Relaxed structures: InN

The amount of S in InN was varied, by putting it in place of one N atom in cells of 32, 16 and 8 atoms. In each cell the atoms and the lattice relaxed.

S substituting for N in InN (F-43m), 6.25% S, relaxed in PBE (VASP):
{"group": "I-43m", "cell": {"a": 10.223}, "sites": [["In", "8c", 0.1432, 0.1432, 0.8568], ["In", "24g", 0.1224, 0.1224, 0.3747], ["N", "6b", 0, 0, 0.5], ["N", "24g", 0.0003, 0.2536, 0.2536], ["S", "2a", 0, 0, 0]]}

S substituting for N in InN (F-43m), 12.5% S, relaxed in PBE (VASP):
{"group": "F-43m", "cell": {"a": 10.356}, "sites": [["In", "16e", 0.111, 0.111, 0.611], ["In", "16e", 0.1257, 0.1257, 0.1257], ["N", "4c", 0.25, 0.25, 0.25], ["N", "24f", 0, 0, 0.2475], ["S", "4d", 0.25, 0.25, 0.75]]}

S substituting for N in InN (F-43m), 25% S, relaxed in PBE (VASP):
{"group": "P-43m", "cell": {"a": 5.301}, "sites": [["In", "4e", 0.2807, 0.2807, 0.7193], ["N", "3c", 0, 0.5, 0.5], ["S", "1a", 0, 0, 0]]}
